Computed properties of Hf2ThZrN4S2 (Cm)

Hf2ThZrN4S2 was modelled from Th2N2S (P-3m1) by replacing 75% of the Th by Hf in an ordered pattern, then replacing 33.3% of the Hf by Zr in an ordered pattern.

Method
The geometry is from r2SCAN (our DFT code, 500 eV cutoff) under symmetry constraints. Single-point runs followed with the hybrid HSE06 (our DFT code). Values from PBEsol (our DFT code) follow a separate relaxation.

Computing times, on virtual CPUs of a shared Intel Xeon (Granite Rapids) server
Method | k-points | One run
r2SCAN (our DFT code) | 7×4×7 | 3.1 min on 2 CPUs
r2SCAN (VASP) | 7×4×7 | not given
PBEsol (our DFT code) | 7×4×7 | 3 min on 1 CPU
r2SCAN+rVV10 (our DFT code) | 7×4×7 | 6.6 min on 2 CPUs
HSE06 (our DFT code) | 4×3×4 | 6.6 min on 2 CPUs
One run is the wall time to compute the 10-atom cell from scratch, at fixed geometry with those k-points, plus any analysis of its bands, orbitals and charges, which differs between methods.

Spin-orbit coupling is left out of the properties listed below, though the crystal holds Th. The formation energy's elemental references include the S8 molecule.

Structure
Monoclinic, Cm (No. 8), with a = 14.556 Å, b = 3.719 Å, c = 6.411 Å, β = 115.7°
N 2a (0.3224, 0, 0.991), 2a (0.8175, 0, 0.483), 2a (0.6874, 0, 0.002), 2a (0.1879, 0, 0.541)
S 2a (0.9937, 0, 0.972), 2a (0.4950, 0, 0.511)
Zr 2a (0.8516, 0, 0.187)
Hf 2a (0.3503, 0, 0.681), 2a (0.1591, 0, 0.827)
Th 2a (0.6351, 0, 0.304)

Properties
Property | Method and value
Band gap (eV) | r2SCAN gives 1.45, HSE06 gives 1.99, PBEsol gives 1.09
Formation energy (eV/atom) | r2SCAN gives −2.010, PBEsol gives −1.846
Volume per atom (Å³) | r2SCAN gives 15.63, PBEsol gives 15.23
Harmonic-mean electron mass (m_e) | r2SCAN gives 0.521, PBEsol gives 0.507
Harmonic-mean hole mass (m_e) | r2SCAN gives 0.53, PBEsol gives 0.50

In r2SCAN the gap is indirect; the valence edge is mainly N p and S p.

Stability
At 0 K, the machine-learned potential MACE-MPA-0+D3(BJ) finds no imaginary vibration in a supercell of 40 atoms.